Trigonal NaBrCl2 from first principles

This crystal was built from RbBrCl2 (R-3m) by replacing Rb by Na.

The geometry is from PBEsol (VASP, 450 eV cutoff) under symmetry constraints. Values from the hybrid HISS (our DFT code) and the machine-learned potential PET-MAD-S 1.6 follow a separate relaxation.

Computing times, on virtual CPUs of a shared AMD EPYC server
Method | k-points | One run
PBEsol (VASP) | 6×6×6 | not given
r2SCAN (our DFT code) | 6×6×6 | 9.9 s on 1 CPU
HISS (our DFT code) | 3×3×3 | 20 s on 1 CPU
RPA@r2SCAN (VASP) | n/a | not given
PET-MAD-S 1.6 | n/a | under 1 s on 1 CPU
One run is the wall time to compute the 4-atom cell from scratch, at fixed geometry with those k-points, plus any analysis of its bands, orbitals and charges, which differs between methods. Semilocal runs correct the energies, forces and stresses of HISS (our DFT code) for a coarse k-mesh, and a single run's time leaves them out. The RPA's time for a cell covers about twenty starts of its program, on the primitive cell and several k-meshes, which count as one run.

A machine-learned potential finds that this structure, once disturbed, distorts and gains at least 83 meV per atom. The formation energy's elemental references include the Br2 molecule. HISS is a doubly range-separated hybrid on PBE, with exact exchange only at middle range.

data_NaBrCl2
_symmetry_space_group_name_H-M 'R-3m'
_symmetry_Int_Tables_number 166
_cell_length_a 5.546
_cell_length_b 5.546
_cell_length_c 11.547
_cell_angle_alpha 90
_cell_angle_beta 90
_cell_angle_gamma 120
loop_
_atom_site_label
_atom_site_fract_x
_atom_site_fract_y
_atom_site_fract_z
Cl1 0 0 0.2933
Br1 0 0 0.5
Na1 0 0 0

At 0 K, PBEsol finds it unstable against strain. The RPA's numerical error is about 5 meV per atom in a crystal with a clear gap and 15 in one without, or at times three times that, so it doesn't resolve smaller differences. In RPA@r2SCAN (VASP), at the PBEsol geometry and so with some strain energy, this crystal's formation energy from the elements is −0.941 eV/atom.

Property | Method and value
Band gap (eV) | PBEsol gives 2.02, HISS gives 3.93
Formation energy (eV/atom) | PBEsol gives −0.895, PET-MAD-S 1.6 gives −0.983
Volume per atom (Å³) | PBEsol gives 25.63, HISS gives 26.97, PET-MAD-S 1.6 gives 26.46
Harmonic-mean electron mass (m_e) | PBEsol gives 0.826
Harmonic-mean hole mass (m_e) | PBEsol gives 1.54
Long-wavelength refractive index | PBEsol gives 1.92

In PBEsol the gap is indirect; the valence edge is mainly Br p and Cl p; the conduction edge is mainly Br p and Cl p. VdW-DF2 in the program VASP has no result, as it relaxes the crystal to another structure. The hybrid HSE06 in our DFT code has no result, as it relaxes the crystal to another structure.